Crystal record: Mg4ZrTiO8 (P-1)

Mg4ZrTiO8 was modelled from Mg2ZrO4 (C2/m) by replacing 50% of the Zr by Ti in an ordered pattern.

How was it computed?
The geometry is from r2SCAN (VASP, 520 eV cutoff) under symmetry constraints. Single-point runs followed with the hybrid HSE06 (VASP). Values from PBEsol (GPAW) follow a separate relaxation.

Computing times, on virtual CPUs of a shared Intel Xeon server
Method | k-points | One run
r2SCAN (VASP) | 5×5×5 | not given
r2SCAN (GPAW) | 5×5×5 | 13 min on 8 CPUs
PBEsol (GPAW) | 5×5×5 | 3.9 min on 8 CPUs
TM (VASP) | 5×5×5 | not given
mBJ (VASP) | 5×5×5 | not given
HSE06 (VASP) | 3×3×3 | not given
One run is the wall time to compute the 14-atom cell from scratch, at fixed geometry with those k-points, plus any analysis of its bands, orbitals and charges, which differs between methods.

Where are the atoms?
Triclinic, P-1 (No. 2), with a = 5.699 Å, b = 6.005 Å, c = 6.011 Å, α = 65.3°, β = 85.0°, γ = 66.9°
O 2i (0.681, 0.235, 0.069), 2i (0.332, 0.258, 0.418), 2i (0.102, 0.315, 0.888), 2i (0.098, 0.840, 0.367)
Mg 2i (0.293, 0.414, 0.059), 2i (0.714, 0.081, 0.435)
Ti 1a (0, 0, 0)
Zr 1g (0, 1/2, 1/2)

Mg has 5 O at 1.95 to 2.30 Å; Zr has 6 O at 2.05 to 2.14 Å; Ti has 6 O at 1.95 to 2.03 Å.

What does the calculation predict?
Band gap (eV): r2SCAN gives 3.42, HSE06 gives 4.69, PBEsol gives 2.99
Formation energy (eV/atom): r2SCAN gives −3.173, PBEsol gives −2.904
Volume per atom (Å³): r2SCAN gives 12.23, PBEsol gives 12.24
Harmonic-mean hole mass (m_e): r2SCAN gives 0.97, PBEsol gives 0.89

In r2SCAN the gap is direct in this ordered cell; the valence edge is mainly O p; the conduction edge is mainly Ti d.

What is known of its stability?
At 0 K, the machine-learned potential MACE-MPA-0 finds it unstable, with imaginary vibration at the zone centre (down to 128i cm⁻¹). Its r2SCAN energy of mixing from Mg2ZrO4 and Mg2TiO4 in the C2/m structure is +9 meV/atom.